Relaxed structures: GeSi3

Films of GeSi3 with (010) faces were cut to different thicknesses. Hydrogen caps every broken bond. Indices refer to the conventional cell of the ordered crystal (P21/m). On the hexagonal axes of the simpler crystal in which Si and Ge aren't told apart, (010) is of the type {11-20}. The in-plane lattice was held at the bulk's, and all atoms relaxed.

The (010) surface of GeSi3 (P21/m), 3.9 Å film, hydrogen-capped, relaxed in PBE (GPAW):
16
Lattice="6.7578 -0.0006 0 -0.0026 6.4449 0 0 0 17.4376" pbc="T T F"
H 0.155 0.071 6.464
H 0.115 3.092 6.547
H 3.263 3.297 6.547
H 3.177 6.397 6.549
Ge 6.158 6.009 7.738
Si 3.922 0.428 7.769
Si 3.955 2.793 7.786
Si 6.167 3.599 7.776
Ge 0.597 0.436 9.699
Si 0.589 2.846 9.662
Si 2.801 3.651 9.651
Si 2.834 6.016 9.668
H 3.578 0.047 10.888
H 3.492 3.147 10.89
H 6.641 3.352 10.891
H 6.601 6.373 10.974

The (010) surface of GeSi3 (P21/m), 5.8 Å film, hydrogen-capped, relaxed in PBE (GPAW):
20
Lattice="6.7578 -0.0006 0 -0.0026 6.4449 0 0 0 19.3855" pbc="T T F"
H 0.157 0.062 6.425
H 0.12 3.085 6.556
H 3.274 3.306 6.558
H 3.169 6.416 6.56
Ge 6.17 6.016 7.713
Si 3.929 0.436 7.775
Si 3.959 2.805 7.803
Si 6.181 3.602 7.787
Ge 0.603 0.433 9.693
Si 0.592 2.861 9.693
Si 2.823 3.653 9.693
Si 2.858 6.033 9.693
Si 3.929 0.436 11.61
Si 3.959 2.805 11.583
Si 6.181 3.602 11.599
Ge 6.17 6.016 11.673
H 0.12 3.085 12.829
H 3.274 3.306 12.827
H 3.169 6.416 12.826
H 0.157 0.062 12.961

The (010) surface of GeSi3 (P21/m), 7.8 Å film, hydrogen-capped, relaxed in PBE (GPAW):
24
Lattice="6.7578 -0.0006 0 -0.0026 6.4449 0 0 0 21.3334" pbc="T T F"
H 0.133 0.042 6.392
H 0.11 3.063 6.567
H 3.262 3.3 6.571
H 3.141 6.413 6.569
Ge 6.156 6.005 7.689
Si 3.918 0.426 7.777
Si 3.95 2.795 7.813
Si 6.17 3.593 7.792
Ge 0.591 0.424 9.669
Si 0.578 2.856 9.704
Si 2.818 3.64 9.709
Si 2.849 6.025 9.7
Si 3.906 0.419 11.633
Si 3.937 2.804 11.625
Si 6.178 3.588 11.629
Ge 6.165 6.02 11.665
Si 0.585 2.851 13.542
Si 2.806 3.649 13.521
Ge 0.6 0.439 13.645
Si 2.837 6.018 13.556
H 3.615 0.031 14.764
H 3.493 3.144 14.763
H 6.645 3.381 14.766
H 6.622 6.402 14.942
